Relaxed structures: PtS

In PtS, one Pt atom in 16 was replaced by Li, Al or Pd. All runs used one cell of 32 atoms, in which the atoms and the lattice relaxed.

PtS (P42/mmc), relaxed in r2SCAN+SOC:
{"group": "P4_2/mmc", "cell": {"a": 3.493, "c": 6.115}, "sites": [["Pt", "2d", 0, 0.5, 0.5], ["S", "2e", 0, 0, 0.25]]}

PtS (P42/mmc), relaxed in r2SCANh+SOC:
{"group": "P4_2/mmc", "cell": {"a": 3.49, "c": 6.092}, "sites": [["Pt", "2d", 0, 0.5, 0.5], ["S", "2e", 0, 0, 0.25]]}

Li substituting for Pt in PtS (P42/mmc), 1 in 16, relaxed in r2SCAN:
{"group": "Fmmm", "cell": {"a": 12.338, "b": 13.901, "c": 13.966}, "sites": [["Li", "4b", 0, 0, 0.5], ["Pt", "4a", 0, 0, 0], ["Pt", "8c", 0, 0.25, 0.25], ["Pt", "8h", 0, 0.2481, 0.5], ["Pt", "8i", 0, 0, 0.2517], ["Pt", "32p", 0.2479, 0.1288, 0.125], ["S", "16o", 0.1239, 0.1266, 0], ["S", "16o", 0.1295, 0.127, 0.5], ["S", "32p", 0.1252, 0.1255, 0.2514]]}

Li substituting for Pt in PtS (P42/mmc), 1 in 16, relaxed in PBEsol:
{"group": "Fmmm", "cell": {"a": 12.265, "b": 13.78, "c": 13.894}, "sites": [["Li", "4b", 0, 0, 0.5], ["Pt", "4a", 0, 0, 0], ["Pt", "8c", 0, 0.25, 0.25], ["Pt", "8h", 0, 0.2475, 0.5], ["Pt", "8i", 0, 0, 0.2509], ["Pt", "32p", 0.2478, 0.1293, 0.1251], ["S", "16o", 0.1239, 0.127, 0], ["S", "16o", 0.1297, 0.1264, 0.5], ["S", "32p", 0.1254, 0.1256, 0.2514]]}

Li substituting for Pt in PtS (P42/mmc), 1 in 16, relaxed in r2SCAN+SOC:
{"group": "Fmmm", "cell": {"a": 12.339, "b": 13.91, "c": 13.95}, "sites": [["Li", "4b", 0, 0, 0.5], ["Pt", "4a", 0, 0, 0], ["Pt", "8c", 0, 0.25, 0.25], ["Pt", "8h", 0, 0.2485, 0.5], ["Pt", "8i", 0, 0, 0.2513], ["Pt", "32p", 0.248, 0.1288, 0.125], ["S", "16o", 0.1239, 0.1265, 0], ["S", "16o", 0.1291, 0.1271, 0.5], ["S", "32p", 0.1251, 0.1255, 0.2513]]}

Li substituting for Pt in PtS (P42/mmc), 1 in 16, relaxed in HSE06:
{"group": "Fmmm", "cell": {"a": 12.237, "b": 13.955, "c": 13.99}, "sites": [["Li", "4b", 0, 0, 0.5], ["Pt", "4a", 0, 0, 0], ["Pt", "8c", 0, 0.25, 0.25], ["Pt", "8h", 0, 0.2488, 0.5], ["Pt", "8i", 0, 0, 0.252], ["Pt", "32p", 0.248, 0.1286, 0.1251], ["S", "16o", 0.124, 0.1263, 0], ["S", "16o", 0.1294, 0.1274, 0.5], ["S", "32p", 0.125, 0.1254, 0.2515]]}

Al substituting for Pt in PtS (P42/mmc), 1 in 16, relaxed in r2SCAN:
{"group": "Fmm2", "cell": {"a": 12.304, "b": 13.948, "c": 13.929}, "sites": [["Al", "4a", 0, 0, 0.1743], ["Pt", "4a", 0, 0, 0.3619], ["Pt", "4a", 0, 0, 0.6288], ["Pt", "4a", 0, 0, 0.8719], ["Pt", "8c", 0, 0.248, 0.1233], ["Pt", "8c", 0, 0.2498, 0.8797], ["Pt", "16e", 0.2473, 0.1312, 0.7513], ["Pt", "16e", 0.2495, 0.121, 0.5008], ["S", "16e", 0.1239, 0.126, 0.6254], ["S", "16e", 0.1243, 0.1251, 0.8767], ["S", "16e", 0.1255, 0.1248, 0.1282], ["S", "16e", 0.1262, 0.1263, 0.3745]]}

Al substituting for Pt in PtS (P42/mmc), 1 in 16, relaxed in PBEsol:
{"group": "Fmm2", "cell": {"a": 12.217, "b": 13.847, "c": 13.848}, "sites": [["Al", "4a", 0, 0, 0.0748], ["Pt", "4a", 0, 0, 0.3831], ["Pt", "4a", 0, 0, 0.6181], ["Pt", "4a", 0, 0, 0.8885], ["Pt", "8c", 0, 0.2479, 0.1317], ["Pt", "8c", 0, 0.2498, 0.3667], ["Pt", "16e", 0.2476, 0.1352, 0.4996], ["Pt", "16e", 0.2495, 0.1174, 0.7499], ["S", "16e", 0.1241, 0.126, 0.6253], ["S", "16e", 0.1245, 0.1251, 0.3742], ["S", "16e", 0.1258, 0.125, 0.1231], ["S", "16e", 0.1261, 0.1264, 0.8756]]}

Al substituting for Pt in PtS (P42/mmc), 1 in 16, relaxed in r2SCAN+SOC:
{"group": "Fmm2", "cell": {"a": 12.302, "b": 13.929, "c": 13.932}, "sites": [["Al", "4a", 0, 0, 0.0754], ["Pt", "4a", 0, 0, 0.3792], ["Pt", "4a", 0, 0, 0.621], ["Pt", "4a", 0, 0, 0.8895], ["Pt", "8c", 0, 0.2481, 0.1271], ["Pt", "8c", 0, 0.25, 0.3715], ["Pt", "16e", 0.2475, 0.1312, 0.4993], ["Pt", "16e", 0.2494, 0.1211, 0.7499], ["S", "16e", 0.1241, 0.126, 0.6252], ["S", "16e", 0.1244, 0.1252, 0.3741], ["S", "16e", 0.1256, 0.1246, 0.1226], ["S", "16e", 0.1261, 0.126, 0.8762]]}

Al substituting for Pt in PtS (P42/mmc), 1 in 16, relaxed in HSE06:
{"group": "Fmm2", "cell": {"a": 12.196, "b": 13.985, "c": 13.972}, "sites": [["Al", "4a", 0, 0, 0.1727], ["Pt", "4a", 0, 0, 0.3621], ["Pt", "4a", 0, 0, 0.6282], ["Pt", "4a", 0, 0, 0.8738], ["Pt", "8c", 0, 0.2481, 0.1252], ["Pt", "8c", 0, 0.2499, 0.3775], ["Pt", "16e", 0.2473, 0.1289, 0.7514], ["Pt", "16e", 0.2493, 0.1221, 0.5008], ["S", "16e", 0.1239, 0.1259, 0.6256], ["S", "16e", 0.1242, 0.1251, 0.8769], ["S", "16e", 0.1258, 0.1255, 0.3742], ["S", "16e", 0.1259, 0.1246, 0.1282]]}

Pd substituting for Pt in PtS (P42/mmc), 1 in 16, relaxed in r2SCAN:
{"group": "Fmmm", "cell": {"a": 12.231, "b": 13.981, "c": 13.982}, "sites": [["Pd", "4b", 0, 0, 0.5], ["Pt", "4a", 0, 0, 0], ["Pt", "8c", 0, 0.25, 0.25], ["Pt", "8h", 0, 0.2497, 0], ["Pt", "8i", 0, 0, 0.25], ["Pt", "32p", 0.2498, 0.1251, 0.1251], ["S", "16n", 0.1249, 0, 0.1251], ["S", "16n", 0.1258, 0, 0.3745], ["S", "32p", 0.125, 0.2499, 0.375]]}

Pd substituting for Pt in PtS (P42/mmc), 1 in 16, relaxed in PBEsol:
{"group": "Fmmm", "cell": {"a": 12.14, "b": 13.895, "c": 13.903}, "sites": [["Pd", "4b", 0, 0, 0.5], ["Pt", "4a", 0, 0, 0], ["Pt", "8c", 0, 0.25, 0.25], ["Pt", "8h", 0, 0.2499, 0.5], ["Pt", "8i", 0, 0, 0.2491], ["Pt", "32p", 0.25, 0.125, 0.1251], ["S", "16o", 0.125, 0.1251, 0], ["S", "16o", 0.1255, 0.1251, 0.5], ["S", "32p", 0.125, 0.125, 0.2499]]}

Pd substituting for Pt in PtS (P42/mmc), 1 in 16, relaxed in r2SCAN+SOC:
{"group": "Fmmm", "cell": {"a": 12.239, "b": 13.972, "c": 13.972}, "sites": [["Pd", "4b", 0, 0, 0.5], ["Pt", "4a", 0, 0, 0], ["Pt", "8c", 0, 0.25, 0.25], ["Pt", "8h", 0, 0.2496, 0], ["Pt", "8i", 0, 0, 0.25], ["Pt", "32p", 0.2498, 0.1251, 0.1251], ["S", "16n", 0.1249, 0, 0.1251], ["S", "16n", 0.1258, 0, 0.3745], ["S", "32p", 0.125, 0.25, 0.375]]}

Pd substituting for Pt in PtS (P42/mmc), 1 in 16, relaxed in r2SCANh+SOC:
{"group": "Fmmm", "cell": {"a": 12.193, "b": 13.959, "c": 13.96}, "sites": [["Pd", "4b", 0, 0, 0.5], ["Pt", "4a", 0, 0, 0], ["Pt", "8c", 0, 0.25, 0.25], ["Pt", "8h", 0, 0.25, 0], ["Pt", "8i", 0, 0, 0.2496], ["Pt", "32p", 0.2498, 0.1251, 0.1251], ["S", "16o", 0.1249, 0.1251, 0], ["S", "16o", 0.1258, 0.1255, 0.5], ["S", "32p", 0.125, 0.125, 0.2501]]}

Pd substituting for Pt in PtS (P42/mmc), 1 in 16, relaxed in HSE06:
{"group": "Fmmm", "cell": {"a": 12.124, "b": 14.027, "c": 14.029}, "sites": [["Pd", "4b", 0, 0, 0.5], ["Pt", "4a", 0, 0, 0], ["Pt", "8c", 0, 0.25, 0.25], ["Pt", "8h", 0, 0.2499, 0], ["Pt", "8i", 0, 0, 0.2496], ["Pt", "32p", 0.2499, 0.125, 0.125], ["S", "16o", 0.1249, 0.125, 0], ["S", "16o", 0.1256, 0.1254, 0.5], ["S", "32p", 0.125, 0.125, 0.25]]}
